Relaxed structures from a DFT study of Ti on Ta's site in LiTaO3 (R3c)

They can include metastable forms and reference structures, such as a clean host or a free molecule. Learned potentials proposed many of the starting structures, and made any amorphous part.

A periodic cell (Li38O114Ta37Ti, charge -2, atomic moments summing to 0.9 μB), relaxed in r2SCAN:
190
Lattice="7.706 10.3812 4.6005 12.8434 -1.483 -4.6005 -5.1374 11.8642 -4.6005" pbc="T T T"
Li 7.719 10.376 -9.031
O 8.344 8.907 -7.514
O 6.148 10.549 -7.524
O 8.643 11.672 -7.543
Li 5.217 8.92 -6.839
Li 10.225 8.939 -6.848
Li 7.701 13.277 -6.837
Ta 10.274 5.929 -6.186
Ta 2.576 10.377 -6.181
Ti 7.748 10.393 -6.193
Ta 10.28 14.824 -6.182
O 12.205 3.009 -5.23
O 9.273 4.599 -5.226
O 6.781 5.728 -5.229
O 11.924 5.721 -5.229
O 4.473 7.445 -5.219
O 9.632 7.44 -5.207
O 11.858 9.047 -5.221
O 1.561 9.057 -5.229
O 6.654 9.069 -5.173
O -0.923 10.173 -5.23
O 4.191 10.181 -5.198
O 9.383 10.15 -5.212
O 1.921 11.916 -5.234
O 12.2 11.904 -5.232
O 7.064 11.959 -5.186
O 4.145 13.509 -5.228
O 9.296 13.524 -5.199
O 11.935 14.628 -5.228
O 6.785 14.65 -5.219
O 9.637 16.37 -5.231
O 11.846 17.96 -5.225
Li 10.28 2.958 -4.564
Li 2.572 7.424 -4.556
Li 12.836 7.411 -4.561
Li 7.696 7.453 -4.608
Li 5.172 11.848 -4.59
Li 10.256 11.845 -4.6
Li -0.004 11.862 -4.567
Li 7.718 16.304 -4.557
Li 12.851 16.316 -4.563
Ta 10.299 -0.027 -3.856
Ta 12.868 4.447 -3.895
Ta 7.706 4.452 -3.886
Ta -0.012 8.875 -3.895
Ta 5.21 8.889 -3.924
Ta 10.245 8.936 -3.913
Ta -2.592 13.349 -3.868
Ta 2.575 13.343 -3.887
Ta 7.672 13.279 -3.929
Ta 12.844 13.337 -3.886
Ta 10.268 17.807 -3.889
Ta 15.43 17.812 -3.862
O 8.626 -0.207 -2.925
O 5.791 1.532 -2.929
O 10.919 1.538 -2.926
O 3.578 3.121 -2.93
O 8.707 3.129 -2.927
O 13.849 3.12 -2.921
O 6.06 4.246 -2.931
O 11.205 4.245 -2.935
O 3.217 5.964 -2.916
O 8.358 5.976 -2.921
O 13.495 5.979 -2.927
O 6.14 7.549 -2.899
O 0.995 7.566 -2.925
O 11.289 7.585 -2.929
O -1.656 8.696 -2.924
O 3.479 8.671 -2.924
O 8.628 8.69 -2.907
O 13.771 8.698 -2.918
O 0.644 10.418 -2.934
O 5.765 10.421 -2.883
O 10.931 10.43 -2.913
O 16.056 10.432 -2.922
O -1.556 12.025 -2.927
O 3.563 12.022 -2.917
O 8.714 12.022 -2.905
O 13.846 12.02 -2.927
O 0.927 13.14 -2.93
O 11.198 13.141 -2.923
O 16.329 13.145 -2.92
O 6.04 13.151 -2.893
O -1.913 14.891 -2.923
O 3.217 14.875 -2.934
O 8.33 14.89 -2.919
O 13.487 14.867 -2.927
O 16.42 16.45 -2.929
O 1.001 16.464 -2.927
O 6.128 16.478 -2.916
O 11.269 16.471 -2.931
O 3.487 17.587 -2.929
O 8.626 17.6 -2.927
O 13.756 17.576 -2.927
O 10.931 19.329 -2.923
Li 7.714 1.482 -2.271
Li 0.006 5.926 -2.265
Li 5.138 5.924 -2.26
Li 10.285 5.941 -2.282
Li 15.413 5.935 -2.264
Li 2.578 10.363 -2.282
Li 7.701 10.38 -2.287
Li 12.846 10.382 -2.265
Li 0.001 14.822 -2.27
Li 5.133 14.828 -2.259
Li 10.255 14.824 -2.285
Li 15.407 14.827 -2.268
Li 7.703 19.275 -2.264
Ta 0.006 2.959 -1.582
Ta 5.139 2.957 -1.58
Ta 10.29 2.971 -1.588
Ta 2.595 7.447 -1.61
Ta 7.705 7.41 -1.587
Ta 12.823 7.421 -1.602
Ta 17.989 7.417 -1.578
Ta -0.002 11.848 -1.593
Ta 5.146 11.866 -1.592
Ta 10.274 11.862 -1.589
Ta 15.427 11.864 -1.576
Ta 2.564 16.316 -1.579
Ta 7.722 16.273 -1.61
Ta 12.837 16.319 -1.592
Ta 5.134 20.762 -1.582
O 1.929 0.045 -0.626
O 4.148 1.641 -0.636
O 1.663 2.766 -0.637
O 6.794 2.763 -0.63
O 4.5 4.499 -0.628
O 9.628 4.503 -0.632
O 1.57 6.101 -0.629
O 6.714 6.084 -0.613
O 11.844 6.088 -0.624
O 4.224 7.208 -0.619
O 9.357 7.209 -0.624
O 14.487 7.211 -0.628
O 1.92 8.948 -0.618
O 7.064 8.942 -0.618
O 12.197 8.949 -0.623
O 17.338 8.95 -0.626
O 4.132 10.546 -0.61
O 9.277 10.538 -0.616
O 14.409 10.54 -0.625
O 19.552 10.542 -0.62
O 1.651 11.657 -0.628
O 6.788 11.659 -0.613
O 11.926 11.661 -0.621
O 17.061 11.661 -0.628
O 4.483 13.393 -0.609
O 9.631 13.391 -0.623
O 14.764 13.396 -0.626
O 1.569 14.978 -0.627
O 6.702 14.988 -0.612
O 11.839 14.981 -0.63
O 4.217 16.101 -0.627
O 9.362 16.109 -0.621
O 1.915 17.83 -0.635
O 7.068 17.837 -0.631
O 4.136 19.429 -0.628
O 1.649 20.55 -0.622
Li 7.711 4.443 0.035
Li 2.578 4.456 0.027
Li 5.138 8.901 0.031
Li 10.276 8.895 0.033
Li 15.412 8.901 0.031
Li 2.567 13.341 0.037
Li 7.709 13.346 0.032
Li 12.845 13.348 0.031
Li 5.142 17.783 0.027
Ta 5.14 5.932 0.718
Ta 10.274 5.931 0.714
Ta 2.574 10.381 0.712
Ta 7.707 10.379 0.717
Ta 12.845 10.381 0.716
Ta 5.136 14.821 0.715
Ta 10.28 14.828 0.713
O 3.494 5.735 1.674
O 5.788 7.464 1.676
O 10.92 7.465 1.669
O 3.576 9.057 1.678
O 8.705 9.052 1.677
O 13.842 9.055 1.673
O 6.06 10.179 1.678
O 11.195 10.176 1.673
O 8.36 11.907 1.677
O 6.141 13.5 1.679
O 8.626 14.618 1.669
O 5.786 16.354 1.677
Li 7.706 7.406 2.345
Li 5.134 11.865 2.347
Li 10.284 11.864 2.34

A periodic cell (Li16O48Ta15Ti, charge +1), relaxed in r2SCAN:
80
Lattice="5.1374 -8.8982 0 -5.1374 -8.8982 0 -5.1374 -2.9661 -9.201" pbc="T T T"
Li -7.683 -16.146 -9.152
Li -2.634 -16.349 -9.126
Li -5.15 -11.861 -9.13
Ta -2.639 -10.205 -8.691
Ta -5.268 -6.046 -8.614
Ta -5.108 -14.834 -8.47
Ta -7.743 -10.395 -8.404
O -5.077 -4.122 -7.678
O -1.209 -12.208 -7.569
O -4.139 -16.174 -7.505
O -1.699 -15.075 -7.539
O -6.775 -15.04 -7.523
O -4.456 -13.328 -7.491
O -6.642 -11.7 -7.512
O -4.082 -10.658 -7.515
O -7.031 -8.852 -7.494
O -1.914 -8.882 -7.51
O -4.147 -7.158 -7.522
O -4.172 -19.477 -7.417
Li 0.002 -8.944 -6.881
Li -2.549 -13.45 -6.784
Li -5.124 -8.903 -6.822
Li -7.506 -13.318 -6.742
Ta -2.563 -16.342 -6.168
Ta -5.077 -11.872 -6.171
Ta -2.558 -7.407 -6.181
Ti 0.011 -11.812 -5.983
O -3.449 -3.209 -5.254
O -3.579 -17.638 -5.193
O -3.163 -14.775 -5.209
O -6.116 -13.192 -5.224
O -3.448 -12.073 -5.194
O -5.732 -10.33 -5.24
O -0.705 -10.309 -5.202
O -3.577 -8.725 -5.24
O -6.053 -7.613 -5.205
O -0.926 -7.597 -5.2
O -3.214 -5.87 -5.246
O -0.936 -13.138 -5.076
Li -5.091 -14.805 -4.673
Li 0.006 -14.822 -4.582
Li -7.668 -10.382 -4.626
Li -2.599 -10.371 -4.549
Ta -5.122 -8.89 -3.88
Ta -0.03 -8.919 -3.899
Ta -2.601 -4.424 -3.912
Ta -2.522 -13.343 -3.847
O -1.651 -18.02 -2.958
O -1.938 -2.914 -2.966
O -1.571 -14.693 -2.87
O 0.934 -13.561 -2.894
O -4.215 -13.546 -2.906
O -4.111 -10.201 -2.912
O 0.973 -10.231 -2.921
O -1.649 -9.081 -2.887
O -4.49 -7.367 -2.903
O 0.663 -7.375 -2.905
O -1.592 -5.798 -2.93
O -1.943 -11.818 -2.832
Li -2.538 -16.348 -2.501
Li -5.154 -11.814 -2.396
Li -0.019 -11.867 -2.225
Li -2.614 -7.438 -2.204
Ta -0.09 -5.981 -1.702
Ta 0.026 -14.817 -1.571
Ta -2.546 -10.353 -1.552
Ta 2.537 -10.388 -1.618
O -0.93 -1.751 -0.748
O -0.973 -16.172 -0.587
O -0.642 -13.297 -0.612
O 1.56 -11.712 -0.628
O -0.913 -10.574 -0.586
O -3.2 -8.813 -0.601
O 1.965 -8.836 -0.622
O -0.973 -7.238 -0.606
O -3.494 -6.147 -0.582
O 1.63 -6.033 -0.589
O -0.705 -4.425 -0.636
O -3.59 -11.597 -0.5
Li -5.126 -8.903 -0.092

A periodic cell (Li16O48Ta15Ti, charge +1), relaxed in r2SCAN:
80
Lattice="5.1374 -8.8982 0 -5.1374 -8.8982 0 -5.1374 -2.9661 -9.201" pbc="T T T"
Li -5.122 -11.83 -9.115
Li -2.494 -7.513 -9.067
Li -5.101 -3.02 -9.146
Ta -5.137 -14.824 -8.48
Ta -2.511 -10.461 -8.462
Ta -7.734 -10.394 -8.456
Ta -5.312 -6.17 -8.541
O -3.906 -4.749 -8.271
O -4.195 -19.595 -7.491
O -4.11 -16.151 -7.523
O -6.764 -15.097 -7.514
O -4.473 -13.321 -7.505
O -1.456 -11.762 -7.536
O -6.661 -11.694 -7.541
O -4.167 -10.629 -7.506
O -1.92 -8.882 -7.525
O -7.074 -8.823 -7.533
O -4.189 -7.332 -7.521
O -1.656 -14.965 -7.417
Li -5.123 -17.821 -6.929
Li -7.619 -13.344 -6.862
Li -2.519 -13.277 -6.798
Li -5.14 -8.97 -6.846
Ta -2.591 -16.329 -6.156
Ta -5.13 -11.878 -6.186
Ta -2.572 -7.452 -6.177
Ti -0.079 -11.738 -6.038
O -6.166 -13.195 -5.254
O -3.242 -5.919 -5.252
O -3.552 -3.255 -5.302
O -3.584 -17.7 -5.241
O -3.232 -14.813 -5.17
O -1.019 -13.149 -5.212
O -3.496 -12.085 -5.197
O -5.767 -10.348 -5.216
O -0.718 -10.319 -5.152
O -3.577 -8.765 -5.21
O -6.086 -7.64 -5.199
O -0.921 -7.634 -5.216
Li -0.029 -14.813 -4.583
Li -2.636 -10.396 -4.641
Li -0.043 -5.898 -4.601
Li -2.546 -1.583 -4.632
Ta -2.547 -13.355 -3.879
Ta -5.145 -8.896 -3.868
Ta 0.064 -8.89 -3.914
Ta -2.619 -4.469 -3.927
O -1.544 -5.755 -2.961
O -1.976 -2.909 -2.989
O -1.642 -18.025 -2.899
O -1.562 -14.684 -2.919
O 0.912 -13.575 -2.914
O -4.199 -13.527 -2.886
O -4.123 -10.224 -2.885
O 0.961 -10.223 -2.902
O -1.625 -9.006 -2.918
O -4.491 -7.37 -2.925
O 0.707 -7.374 -2.932
O -1.977 -11.822 -2.812
Li -5.202 -11.862 -2.509
Li 0.004 -11.903 -2.23
Li 2.626 -7.433 -2.215
Li -2.583 -7.313 -2.231
Ta -2.447 -10.215 -1.687
Ta -0.015 -14.841 -1.582
Ta 2.559 -10.413 -1.589
Ta 0.053 -6.011 -1.629
O -3.19 -8.769 -0.686
O -0.68 -4.443 -0.655
O -1.003 -16.182 -0.633
O -0.647 -13.304 -0.621
O 1.552 -11.742 -0.637
O -0.906 -10.555 -0.606
O 1.94 -8.88 -0.611
O -0.995 -7.238 -0.632
O 1.654 -6.166 -0.606
O -3.515 -6.15 -0.605
O -0.951 -1.774 -0.606
O -3.507 -11.472 -0.303
Li 2.425 -13.421 -0.01

A periodic cell (Li38O114Ta37Ti, charge +2, atomic moments summing to 0.9 μB), relaxed in r2SCAN:
190
Lattice="7.706 10.3812 4.6005 12.8434 -1.483 -4.6005 -5.1374 11.8642 -4.6005" pbc="T T T"
O 8.328 9.055 -7.556
O 6.03 10.514 -7.568
O 8.606 11.805 -7.599
Li 5.036 8.869 -6.985
Li 10.263 8.862 -7.016
Li 7.693 13.471 -6.853
Ti 7.552 10.723 -6.595
Ta 10.28 5.927 -6.181
Ta 2.583 10.382 -6.179
Ta 10.279 14.843 -6.183
O 4.309 10.145 -5.257
O 7.048 11.96 -5.324
O 12.195 3.022 -5.213
O 9.271 4.609 -5.219
O 6.816 5.733 -5.213
O 11.935 5.733 -5.217
O 4.628 7.55 -5.225
O 9.65 7.453 -5.174
O 1.601 9.064 -5.194
O 11.704 9.129 -5.227
O -0.906 10.175 -5.221
O 1.949 11.899 -5.212
O 12.184 11.949 -5.219
O 4.13 13.502 -5.202
O 9.285 13.512 -5.229
O 6.786 14.632 -5.24
O 11.927 14.652 -5.209
O 9.638 16.369 -5.213
O 11.846 17.963 -5.206
O 7.595 9.278 -5.105
O 8.779 9.916 -5.065
Li 10.278 2.99 -4.57
Li 2.532 7.371 -4.596
Li 12.86 7.417 -4.578
Li 0.038 11.845 -4.587
Li 5.164 11.856 -4.587
Li 7.708 16.298 -4.552
Li 12.872 16.348 -4.571
Li 7.791 7.28 -4.422
Li 10.357 12.05 -4.418
Ta 10.203 0.079 -3.955
Ta 7.716 4.428 -3.876
Ta 12.81 4.455 -3.851
Ta 0.003 8.891 -3.879
Ta 7.692 13.326 -3.909
Ta -2.504 13.393 -3.948
Ta 2.567 13.354 -3.861
Ta 12.853 13.387 -3.889
Ta 10.277 17.772 -3.861
Ta 15.43 17.872 -3.856
Ta 10.338 8.769 -3.779
Ta 4.976 8.913 -3.781
O 6.166 7.641 -2.974
O 5.805 10.428 -2.967
O 10.874 10.43 -2.984
O 8.719 12.009 -2.963
O 8.614 -0.195 -2.927
O 5.772 1.534 -2.933
O 10.903 1.539 -2.937
O 3.573 3.137 -2.932
O 8.7 3.108 -2.915
O 13.845 3.146 -2.906
O 11.171 4.245 -2.913
O 6.054 4.251 -2.921
O 3.207 6.025 -2.945
O 8.333 5.972 -2.914
O 13.496 5.97 -2.897
O 11.284 7.479 -2.868
O 0.999 7.571 -2.907
O -1.645 8.685 -2.919
O 13.729 8.673 -2.93
O 3.412 8.76 -2.87
O 0.594 10.436 -2.899
O 16.03 10.432 -2.933
O -1.637 12.045 -2.897
O 3.551 12.013 -2.911
O 13.83 12.03 -2.926
O 0.893 13.134 -2.925
O 6.049 13.118 -2.945
O 11.202 13.148 -2.926
O 16.319 13.141 -2.932
O -1.906 14.903 -2.939
O 3.198 14.878 -2.91
O 8.328 14.863 -2.938
O 13.51 14.906 -2.91
O 1.002 16.492 -2.915
O 6.129 16.46 -2.907
O 11.296 16.493 -2.884
O 16.422 16.533 -2.894
O 3.485 17.595 -2.908
O 8.625 17.581 -2.919
O 13.777 17.635 -2.904
O 10.901 19.332 -2.921
O 8.684 8.658 -2.826
Li -0.023 5.926 -2.267
Li 15.422 5.924 -2.263
Li 5.135 5.955 -2.276
Li 7.71 10.372 -2.252
Li 12.822 10.373 -2.276
Li 5.126 14.821 -2.269
Li 10.268 14.835 -2.264
Li 0.016 14.853 -2.269
Li 15.442 14.852 -2.274
Li 7.712 19.27 -2.26
Li 7.685 1.477 -2.245
Li 10.245 5.879 -2.197
Li 2.49 10.435 -2.197
Ta -0.009 2.982 -1.583
Ta 5.153 3 -1.6
Ta 10.258 2.957 -1.56
Ta 17.963 7.42 -1.582
Ta -0.04 11.899 -1.587
Ta 5.129 11.865 -1.584
Ta 10.267 11.863 -1.574
Ta 15.36 11.877 -1.612
Ta 7.694 16.295 -1.585
Ta 12.891 16.316 -1.576
Ta 2.566 16.351 -1.56
Ta 5.155 20.771 -1.585
Ta 2.518 7.369 -1.529
Ta 7.7 7.416 -1.545
Ta 12.892 7.39 -1.526
O 1.661 2.781 -0.656
O 11.92 11.63 -0.65
O 1.94 0.072 -0.641
O 4.154 1.639 -0.627
O 6.779 2.749 -0.623
O 4.48 4.495 -0.621
O 9.626 4.497 -0.616
O 1.557 6.055 -0.596
O 6.676 6.08 -0.637
O 11.856 6.085 -0.584
O 4.205 7.214 -0.638
O 9.342 7.192 -0.593
O 14.527 7.219 -0.603
O 1.901 8.93 -0.607
O 7.04 8.939 -0.607
O 12.205 8.931 -0.618
O 17.314 8.966 -0.647
O 4.108 10.547 -0.627
O 9.264 10.544 -0.627
O 14.413 10.538 -0.623
O 19.538 10.551 -0.629
O 1.587 11.638 -0.615
O 6.778 11.648 -0.637
O 17.046 11.688 -0.648
O 4.494 13.391 -0.629
O 9.643 13.397 -0.624
O 14.752 13.399 -0.624
O 1.56 15.002 -0.617
O 6.696 14.983 -0.616
O 11.857 15.041 -0.601
O 4.215 16.113 -0.614
O 9.355 16.088 -0.641
O 7.078 17.843 -0.62
O 1.94 17.869 -0.6
O 4.144 19.473 -0.599
O 1.642 20.563 -0.643
Li 7.697 4.446 0.049
Li 10.274 8.897 0.043
Li 15.418 8.895 0.048
Li 2.558 13.341 0.008
Li 7.7 13.342 0.029
Li 12.823 13.345 0.027
Li 5.136 17.81 0.031
Li 2.561 4.449 0.053
Li 5.117 8.902 0.05
Ta 5.132 5.938 0.723
Ta 10.276 5.928 0.741
Ta 2.548 10.374 0.728
Ta 7.695 10.383 0.724
Ta 12.854 10.377 0.722
Ta 5.127 14.834 0.719
Ta 10.27 14.846 0.723
O 3.482 5.736 1.678
O 5.764 7.475 1.668
O 10.92 7.462 1.691
O 3.555 9.056 1.679
O 8.708 9.071 1.687
O 13.859 9.062 1.703
O 6.049 10.182 1.678
O 11.2 10.175 1.667
O 8.336 11.921 1.671
O 6.135 13.517 1.679
O 8.624 14.64 1.674
O 5.768 16.364 1.688
Li 7.691 7.432 2.349
Li 5.122 11.865 2.282
Li 10.263 11.87 2.287
Li 7.724 10.373 4.381

A periodic cell (Li16O48Ta15Ti, charge +2, atomic moments summing to 0.9 μB), relaxed in r2SCAN:
80
Lattice="5.1374 -8.8982 0 -5.1374 -8.8982 0 -5.1374 -2.9661 -9.201" pbc="T T T"
Li -7.732 -16.157 -9.153
Li -2.576 -16.292 -9.143
Li -5.132 -11.953 -9.133
Ta -2.761 -10.143 -8.717
Ta -5.183 -14.883 -8.502
Ta -7.689 -10.395 -8.521
Ta -5.135 -5.884 -8.437
O -4.259 -19.434 -7.578
O -4.152 -16.137 -7.483
O -6.827 -15.091 -7.539
O -1.658 -15.074 -7.519
O -4.61 -13.307 -7.536
O -6.747 -11.695 -7.497
O -4.178 -10.622 -7.517
O -7.078 -8.864 -7.52
O -1.943 -8.93 -7.494
O -4.146 -7.259 -7.517
O -4.509 -4.352 -7.494
Li -2.896 -13.715 -6.942
Li -0.068 -8.878 -6.866
Li -2.557 -4.497 -6.888
Li -5.145 -8.912 -6.847
O -1.478 -12.572 -6.444
Ta -2.548 -16.375 -6.186
Ta -5.169 -11.881 -6.176
Ti 0.333 -11.647 -6.213
Ta -2.601 -7.434 -6.174
O -0.969 -13.058 -5.272
O -0.566 -10.34 -5.25
O -3.548 -17.627 -5.163
O -3.172 -14.759 -5.238
O -6.145 -13.21 -5.194
O -3.542 -12.08 -5.173
O -5.803 -10.328 -5.236
O -3.59 -8.757 -5.204
O -6.066 -7.629 -5.196
O -0.939 -7.648 -5.233
O -3.224 -5.884 -5.222
O -3.371 -3.098 -5.187
Li -5.16 -14.888 -4.716
Li -2.515 -10.403 -4.654
Li -2.53 -19.219 -4.51
Li -5.082 -6.061 -4.492
Ta -5.144 -8.958 -3.883
Ta -0.027 -8.916 -3.884
Ta -2.614 -4.421 -3.891
Ta -2.732 -13.367 -3.817
O 0.865 -13.571 -2.958
O -1.681 -9.13 -2.951
O -1.663 -18.049 -2.915
O -1.605 -14.655 -2.95
O -4.327 -13.524 -2.896
O -1.945 -11.848 -2.945
O -4.166 -10.248 -2.891
O -4.556 -7.387 -2.911
O 0.606 -7.345 -2.923
O -1.66 -5.819 -2.902
O -1.949 -2.957 -2.852
O 0.984 -10.19 -2.849
Li -2.588 -16.347 -2.699
Li -0.032 -11.862 -2.295
Li -2.668 -7.49 -2.343
Li -0.049 -2.932 -2.167
Ta -0.02 -14.853 -1.58
Ta -2.568 -10.406 -1.607
Ta 2.548 -10.403 -1.551
Ta -0.199 -5.917 -1.645
O -3.183 -8.835 -0.656
O -1.02 -16.172 -0.552
O -0.685 -13.324 -0.627
O -3.608 -11.677 -0.608
O 1.547 -11.716 -0.588
O -0.941 -10.623 -0.636
O -0.971 -7.287 -0.577
O -3.507 -6.136 -0.642
O 1.591 -5.972 -0.648
O -0.68 -4.403 -0.617
O -0.935 -1.68 -0.581
O 1.981 -8.873 -0.488
Li -5.073 -8.913 -0.192

A periodic cell (Li16O48Ta15Ti, charge +3), relaxed in HSE06:
80
Lattice="5.1374 -8.8982 0 -5.1374 -8.8982 0 -5.1374 -2.9661 -9.201" pbc="T T T"
Li -2.675 -16.344 -9.16
Li -5.12 -11.917 -9.125
Li -2.543 -7.385 -9.114
Ta -5.201 -6.101 -8.569
Ta -5.154 -14.825 -8.48
Ta -2.601 -10.37 -8.496
Ta -7.688 -10.347 -8.467
O -4.248 -19.238 -7.496
O -4.069 -16.042 -7.476
O -6.763 -15.098 -7.494
O -4.576 -13.27 -7.504
O -1.622 -11.723 -7.483
O -4.22 -10.609 -7.5
O -1.914 -8.894 -7.506
O -7.07 -8.808 -7.51
O -4.132 -7.268 -7.494
O -1.578 -14.956 -7.431
O -6.767 -11.644 -7.43
O -4.407 -4.453 -7.351
Li -2.675 -13.36 -7.005
Li -5.127 -17.525 -6.876
Li -7.553 -13.39 -6.905
Li -5.144 -8.915 -6.846
Ti -0.139 -11.361 -6.468
Ta -5.143 -11.84 -6.162
Ta -2.583 -7.48 -6.174
Ta -2.513 -16.29 -6.149
O 0.274 -13.3 -5.995
O -3.93 -3.515 -5.392
O -3.558 -17.544 -5.168
O -3.091 -14.69 -5.185
O -6.213 -13.149 -5.21
O -3.482 -12.118 -5.186
O -5.773 -10.331 -5.185
O -0.69 -10.305 -5.168
O -3.559 -8.779 -5.187
O -0.901 -7.65 -5.235
O -6.029 -7.63 -5.186
O -3.121 -5.983 -5.133
Li -5.148 -14.86 -4.895
Li -2.576 -10.421 -4.527
Li -2.484 -19.079 -4.409
Li -5.017 -6.108 -4.439
Ta -5.112 -8.917 -3.866
Ta -0.027 -8.872 -3.861
Ta -2.539 -4.574 -3.809
Ta -2.794 -13.34 -3.724
O -1.574 -14.581 -2.951
O -2.038 -2.915 -3.004
O -1.612 -18.04 -2.883
O 0.898 -13.592 -2.942
O -1.96 -11.815 -2.927
O 1.006 -10.186 -2.934
O -1.63 -9.09 -2.863
O -4.536 -7.38 -2.884
O 0.643 -7.331 -2.882
O -4.343 -13.479 -2.786
O -4.134 -10.202 -2.846
O -1.6 -5.807 -2.813
Li -2.498 -16.338 -2.336
Li -0.014 -11.868 -2.35
Li -0.123 -2.856 -2.325
Li -2.65 -7.454 -2.249
Ta -0.017 -14.803 -1.56
Ta 2.517 -10.402 -1.568
Ta -2.557 -10.37 -1.54
Ta -0.004 -6.052 -1.536
O -1.059 -16.139 -0.66
O -0.644 -13.298 -0.587
O 1.547 -11.713 -0.611
O -0.93 -10.586 -0.591
Li -5.18 -8.915 -0.61
O 1.927 -8.871 -0.6
O -3.213 -8.845 -0.568
O -3.511 -6.152 -0.619
O 1.619 -6.12 -0.568
O -0.942 -1.764 -0.641
O -3.58 -11.641 -0.511
O -0.999 -7.294 -0.542
O -0.702 -4.481 -0.543

A periodic cell (Li16O48Ta15Ti, charge +2, net moment 1 μB), relaxed in HSE06:
80
Lattice="5.1374 -8.8982 0 -5.1374 -8.8982 0 -5.1374 -2.9661 -9.201" pbc="T T T"
Li -2.713 -16.339 -9.153
Li -5.095 -11.919 -9.142
Li -2.547 -7.436 -9.142
Ta -5.255 -6.2 -8.654
Ta -5.166 -14.822 -8.472
Ta -7.653 -10.374 -8.484
Ta -2.53 -10.389 -8.434
O -1.683 -15.079 -7.565
O -4.191 -19.389 -7.51
O -4.139 -16.103 -7.488
O -6.789 -15.024 -7.5
O -4.514 -13.277 -7.531
O -6.69 -11.671 -7.474
O -1.48 -11.623 -7.485
O -4.179 -10.595 -7.486
O -7.073 -8.853 -7.512
O -1.935 -8.804 -7.536
O -4.161 -7.25 -7.511
O -4.727 -4.537 -7.175
Li -2.589 -13.326 -7.061
Li -5.163 -17.648 -6.912
Li -5.132 -8.922 -6.813
Li -7.536 -13.339 -6.728
Ta -2.558 -16.305 -6.169
Ta -5.093 -11.854 -6.176
Ti 0.182 -11.494 -6.202
Ta -2.586 -7.422 -6.174
O -0.276 -13.501 -6.078
O -3.591 -17.587 -5.202
O -3.081 -14.71 -5.205
O -6.122 -13.151 -5.207
O -3.41 -12.118 -5.222
O -5.725 -10.342 -5.196
O -3.573 -8.714 -5.197
O -6.065 -7.653 -5.212
O -0.944 -7.644 -5.211
O -3.163 -5.859 -5.222
O -3.495 -3.111 -5.218
O -0.658 -10.331 -5.143
Li -0.101 -5.964 -4.677
Li -2.578 -10.396 -4.56
Li -2.539 -19.25 -4.539
Li -5.037 -6.11 -4.494
Ta -5.145 -8.91 -3.864
Ta -0.025 -8.911 -3.869
Ta -2.581 -4.416 -3.87
Ta -2.762 -13.339 -3.752
O -1.544 -14.583 -2.981
O -1.626 -18.019 -2.887
O 0.916 -13.54 -2.936
O -1.952 -11.824 -2.927
O -4.122 -10.206 -2.893
O 1.005 -10.164 -2.876
O -1.638 -9.094 -2.865
O -4.523 -7.348 -2.934
O 0.661 -7.33 -2.946
O -1.569 -5.75 -2.927
O -1.942 -2.897 -2.902
O -4.307 -13.482 -2.816
Li -5.206 -11.76 -2.359
Li -2.626 -7.386 -2.351
Li -2.507 -16.322 -2.263
Li -0.021 -11.846 -2.267
Ta 0.005 -14.803 -1.584
Ta -0.011 -6.081 -1.605
Ta -2.585 -10.366 -1.545
Ta 2.55 -10.384 -1.548
O -1.047 -16.101 -0.658
O -0.625 -13.29 -0.608
O 1.545 -11.685 -0.604
O -0.95 -10.599 -0.606
O 1.97 -8.851 -0.574
O -1.011 -7.332 -0.618
O -3.504 -6.171 -0.631
O 1.584 -6.134 -0.609
O -0.769 -4.516 -0.622
O -0.925 -1.72 -0.564
O -3.62 -11.677 -0.55
O -3.246 -8.891 -0.539
Li -0.077 -17.735 -0.092

A periodic cell (Li16O48Ta15Ti, charge +1), relaxed in HSE06:
80
Lattice="5.1374 -8.8982 0 -5.1374 -8.8982 0 -5.1374 -2.9661 -9.201" pbc="T T T"
Li -2.654 -16.323 -9.161
Li -5.101 -11.904 -9.151
Li -0.079 -11.789 -9.182
Li -2.554 -7.428 -9.146
Ta -5.228 -6.105 -8.571
Ta -5.154 -14.827 -8.467
Ta -7.684 -10.391 -8.474
Ta -2.548 -10.377 -8.462
O -1.708 -15.111 -7.577
O -1.937 -8.799 -7.551
O -4.195 -19.483 -7.523
O -4.162 -16.132 -7.486
O -6.785 -15.019 -7.506
O -4.488 -13.292 -7.531
O -6.688 -11.69 -7.486
O -1.501 -11.584 -7.53
O -4.196 -10.589 -7.507
O -7.09 -8.874 -7.5
O -4.164 -7.26 -7.5
O -4.732 -4.541 -7.173
Li -2.434 -13.29 -6.951
Li -5.168 -17.733 -6.901
Li -5.14 -8.926 -6.828
Li -2.538 -4.451 -6.747
Ta -2.573 -16.31 -6.172
Ta -5.097 -11.874 -6.194
Ti 0.162 -11.62 -6.181
Ta -2.579 -7.422 -6.183
O -0.44 -13.448 -5.977
O -3.588 -17.607 -5.202
O -3.121 -14.741 -5.191
O -6.097 -13.159 -5.199
O -3.395 -12.121 -5.243
O -5.708 -10.353 -5.206
O -3.563 -8.718 -5.202
O -6.075 -7.658 -5.225
O -0.939 -7.664 -5.219
O -3.137 -5.87 -5.214
O -3.452 -3.107 -5.21
O -0.64 -10.377 -5.147
Li -7.664 -10.355 -4.554
Li -2.558 -10.398 -4.581
Li -5.062 -5.995 -4.624
Li -0.095 -5.984 -4.637
Ta -5.136 -8.901 -3.872
Ta -0.017 -8.927 -3.883
Ta -2.58 -4.395 -3.886
Ta -2.757 -13.339 -3.778
O -1.541 -14.577 -3
O -1.623 -18.016 -2.906
O 0.93 -13.528 -2.935
O -1.955 -11.831 -2.925
O -4.128 -10.206 -2.895
O 1.007 -10.177 -2.88
O -1.635 -9.103 -2.876
O -4.513 -7.345 -2.946
O 0.632 -7.337 -2.941
O -1.567 -5.734 -2.913
O -1.928 -2.898 -2.891
O -4.294 -13.477 -2.831
Li -2.529 -16.31 -2.266
Li -0.014 -11.848 -2.253
Li -2.613 -7.39 -2.331
Li -0.066 -2.87 -2.281
Ta 0.009 -14.802 -1.603
Ta -2.58 -10.365 -1.558
Ta 2.558 -10.377 -1.553
Ta -0.034 -6.044 -1.59
O -1.047 -16.09 -0.681
O -0.62 -13.287 -0.622
O 1.552 -11.68 -0.608
O -0.947 -10.597 -0.609
O -3.232 -8.877 -0.571
O 1.949 -8.837 -0.606
O -1.011 -7.309 -0.609
O -3.509 -6.167 -0.625
O 1.594 -6.116 -0.634
O -0.706 -4.466 -0.597
O -0.933 -1.699 -0.567
O -3.609 -11.648 -0.526
